Relaxed structures: PtPd

One point defect at a time was put into PtPd: Pd vacancy; Pt vacancy; Pd-on-Pt antisite. The perfect cell has 32 atoms. Its lattice was held, and the atoms relaxed.

A neutral Pd vacancy in PtPd (R-3m), 32-atom cell, relaxed in PBEsol (Quantum ESPRESSO):
{"group": "R-3m", "cell": {"a": 10.983, "c": 13.541}, "sites": [["Pd", "9e", 0, 0.5, 0], ["Pd", "18f", 0, 0.2444, 0], ["Pd", "18h", 0.0839, 0.1678, 0.6674], ["Pt", "3b", 0, 0, 0.5], ["Pt", "9d", 0, 0.5, 0.5], ["Pt", "18g", 0, 0.2517, 0.5], ["Pt", "18h", 0.0816, 0.1633, 0.1638]]}

A neutral Pt vacancy in PtPd (R-3m), 32-atom cell, relaxed in PBEsol (Quantum ESPRESSO):
{"group": "R-3m", "cell": {"a": 10.983, "c": 13.541}, "sites": [["Pd", "3b", 0, 0, 0.5], ["Pd", "9d", 0, 0.5, 0.5], ["Pd", "18g", 0, 0.2514, 0.5], ["Pd", "18h", 0.0817, 0.1633, 0.1624], ["Pt", "9e", 0, 0.5, 0], ["Pt", "18f", 0, 0.2455, 0], ["Pt", "18h", 0.0839, 0.1679, 0.6683]]}

A neutral Pd-on-Pt antisite in PtPd (R-3m), 32-atom cell, relaxed in PBEsol (Quantum ESPRESSO):
{"group": "R-3m", "cell": {"a": 10.983, "c": 13.541}, "sites": [["Pd", "3a", 0, 0, 0], ["Pd", "3b", 0, 0, 0.5], ["Pd", "9d", 0, 0.5, 0.5], ["Pd", "18g", 0, 0.25, 0.5], ["Pd", "18h", 0.0833, 0.1667, 0.1665], ["Pt", "9e", 0, 0.5, 0], ["Pt", "18f", 0, 0.2503, 0], ["Pt", "18h", 0.0834, 0.1668, 0.6669]]}
